Relaxed structures: TaGe2

Hydrostatic pressure was applied to TaGe2. The atoms and the lattice relaxed at each pressure.

TaGe2 (P6222), relaxed in TM (VASP):
{"group": "P6_222", "cell": {"a": 4.925, "c": 6.745}, "sites": [["Ge", "6i", 0.1643, 0.3286, 0], ["Ta", "3c", 0, 0.5, "2/3"]]}

TaGe2 (P6222), at 5 GPa, relaxed in r2SCAN (our DFT code):
{"group": "P6_222", "cell": {"a": 4.913, "c": 6.703}, "sites": [["Ge", "6i", 0.1635, 0.327, 0], ["Ta", "3c", 0, 0.5, "2/3"]]}

TaGe2 (P6222), at 5 GPa, relaxed in PBEsol (our DFT code):
{"group": "P6_222", "cell": {"a": 4.885, "c": 6.691}, "sites": [["Ge", "6i", 0.1639, 0.3278, 0], ["Ta", "3c", 0, 0.5, "2/3"]]}

TaGe2 (P6222), at 5 GPa, relaxed in LDA (VASP):
{"group": "P6_222", "cell": {"a": 4.858, "c": 6.655}, "sites": [["Ge", "6i", 0.1639, 0.3279, 0], ["Ta", "3c", 0, 0.5, "2/3"]]}

TaGe2 (P6222), at 5 GPa, relaxed in r2SCAN+SOC (our DFT code):
{"group": "P6_222", "cell": {"a": 4.911, "c": 6.704}, "sites": [["Ge", "6i", 0.1634, 0.3269, 0], ["Ta", "3c", 0, 0.5, "2/3"]]}

TaGe2 (P6222), at 5 GPa, relaxed in TM (VASP):
{"group": "P6_222", "cell": {"a": 4.879, "c": 6.696}, "sites": [["Ge", "6i", 0.1645, 0.3291, 0], ["Ta", "3c", 0, 0.5, "2/3"]]}

TaGe2 (P6222), at 5 GPa, relaxed in HSE06 (our DFT code):
{"group": "P6_222", "cell": {"a": 4.907, "c": 6.695}, "sites": [["Ge", "6i", 0.1633, 0.3266, 0], ["Ta", "3c", 0, 0.5, "2/3"]]}

TaGe2 (P6222), at 5 GPa, relaxed in HSE12s (our DFT code):
{"group": "P6_222", "cell": {"a": 4.902, "c": 6.689}, "sites": [["Ge", "6i", 0.1632, 0.3265, 0], ["Ta", "3c", 0, 0.5, "2/3"]]}

TaGe2 (P6222), at 10 GPa, relaxed in r2SCAN (our DFT code):
{"group": "P6_222", "cell": {"a": 4.866, "c": 6.66}, "sites": [["Ge", "6i", 0.1633, 0.3266, 0], ["Ta", "3c", 0, 0.5, "2/3"]]}

TaGe2 (P6222), at 10 GPa, relaxed in PBEsol (our DFT code):
{"group": "P6_222", "cell": {"a": 4.839, "c": 6.648}, "sites": [["Ge", "6i", 0.1637, 0.3274, 0], ["Ta", "3c", 0, 0.5, "2/3"]]}

TaGe2 (P6222), at 10 GPa, relaxed in LDA (VASP):
{"group": "P6_222", "cell": {"a": 4.815, "c": 6.614}, "sites": [["Ge", "6i", 0.1637, 0.3275, 0], ["Ta", "3c", 0, 0.5, "2/3"]]}

TaGe2 (P6222), at 10 GPa, relaxed in r2SCAN+SOC (our DFT code):
{"group": "P6_222", "cell": {"a": 4.864, "c": 6.66}, "sites": [["Ge", "6i", 0.1633, 0.3265, 0], ["Ta", "3c", 0, 0.5, "2/3"]]}

TaGe2 (P6222), at 10 GPa, relaxed in HSE06 (our DFT code):
{"group": "P6_222", "cell": {"a": 4.861, "c": 6.652}, "sites": [["Ge", "6i", 0.1631, 0.3262, 0], ["Ta", "3c", 0, 0.5, "2/3"]]}

TaGe2 (P6222), at 10 GPa, relaxed in HSE12s (our DFT code):
{"group": "P6_222", "cell": {"a": 4.857, "c": 6.647}, "sites": [["Ge", "6i", 0.1631, 0.3261, 0], ["Ta", "3c", 0, 0.5, "2/3"]]}

TaGe2 (P6222), at 15 GPa, relaxed in r2SCAN (our DFT code):
{"group": "P6_222", "cell": {"a": 4.824, "c": 6.62}, "sites": [["Ge", "6i", 0.1631, 0.3263, 0], ["Ta", "3c", 0, 0.5, "2/3"]]}

TaGe2 (P6222), at 15 GPa, relaxed in PBEsol (our DFT code):
{"group": "P6_222", "cell": {"a": 4.798, "c": 6.608}, "sites": [["Ge", "6i", 0.1636, 0.3271, 0], ["Ta", "3c", 0, 0.5, "2/3"]]}

TaGe2 (P6222), at 15 GPa, relaxed in LDA (VASP):
{"group": "P6_222", "cell": {"a": 4.776, "c": 6.575}, "sites": [["Ge", "6i", 0.1636, 0.3272, 0], ["Ta", "3c", 0, 0.5, "2/3"]]}

TaGe2 (P6222), at 15 GPa, relaxed in r2SCAN+SOC (our DFT code):
{"group": "P6_222", "cell": {"a": 4.823, "c": 6.621}, "sites": [["Ge", "6i", 0.1631, 0.3262, 0], ["Ta", "3c", 0, 0.5, "2/3"]]}

TaGe2 (P6222), at 15 GPa, relaxed in TM (VASP):
{"group": "P6_222", "cell": {"a": 4.794, "c": 6.614}, "sites": [["Ge", "6i", 0.1643, 0.3286, 0], ["Ta", "3c", 0, 0.5, "2/3"]]}

TaGe2 (P6222), at 15 GPa, relaxed in HSE06 (our DFT code):
{"group": "P6_222", "cell": {"a": 4.821, "c": 6.613}, "sites": [["Ge", "6i", 0.163, 0.3259, 0], ["Ta", "3c", 0, 0.5, "2/3"]]}

TaGe2 (P6222), at 15 GPa, relaxed in HSE12s (our DFT code):
{"group": "P6_222", "cell": {"a": 4.817, "c": 6.608}, "sites": [["Ge", "6i", 0.1629, 0.3258, 0], ["Ta", "3c", 0, 0.5, "2/3"]]}

TaGe2 (P6222), at 20 GPa, relaxed in r2SCAN (our DFT code):
{"group": "P6_222", "cell": {"a": 4.786, "c": 6.585}, "sites": [["Ge", "6i", 0.163, 0.326, 0], ["Ta", "3c", 0, 0.5, "2/3"]]}

TaGe2 (P6222), at 20 GPa, relaxed in PBEsol (our DFT code):
{"group": "P6_222", "cell": {"a": 4.763, "c": 6.568}, "sites": [["Ge", "6i", 0.1634, 0.3269, 0], ["Ta", "3c", 0, 0.5, "2/3"]]}

TaGe2 (P6222), at 20 GPa, relaxed in LDA (VASP):
{"group": "P6_222", "cell": {"a": 4.741, "c": 6.54}, "sites": [["Ge", "6i", 0.1635, 0.3269, 0], ["Ta", "3c", 0, 0.5, "2/3"]]}

TaGe2 (P6222), at 20 GPa, relaxed in r2SCAN+SOC (our DFT code):
{"group": "P6_222", "cell": {"a": 4.785, "c": 6.584}, "sites": [["Ge", "6i", 0.163, 0.326, 0], ["Ta", "3c", 0, 0.5, "2/3"]]}

TaGe2 (P6222), at 20 GPa, relaxed in TM (VASP):
{"group": "P6_222", "cell": {"a": 4.759, "c": 6.575}, "sites": [["Ge", "6i", 0.1641, 0.3282, 0], ["Ta", "3c", 0, 0.5, "2/3"]]}

TaGe2 (P6222), at 20 GPa, relaxed in HSE06 (our DFT code):
{"group": "P6_222", "cell": {"a": 4.784, "c": 6.577}, "sites": [["Ge", "6i", 0.1628, 0.3256, 0], ["Ta", "3c", 0, 0.5, "2/3"]]}

TaGe2 (P6222), at 20 GPa, relaxed in HSE12s (our DFT code):
{"group": "P6_222", "cell": {"a": 4.78, "c": 6.574}, "sites": [["Ge", "6i", 0.1628, 0.3255, 0], ["Ta", "3c", 0, 0.5, "2/3"]]}
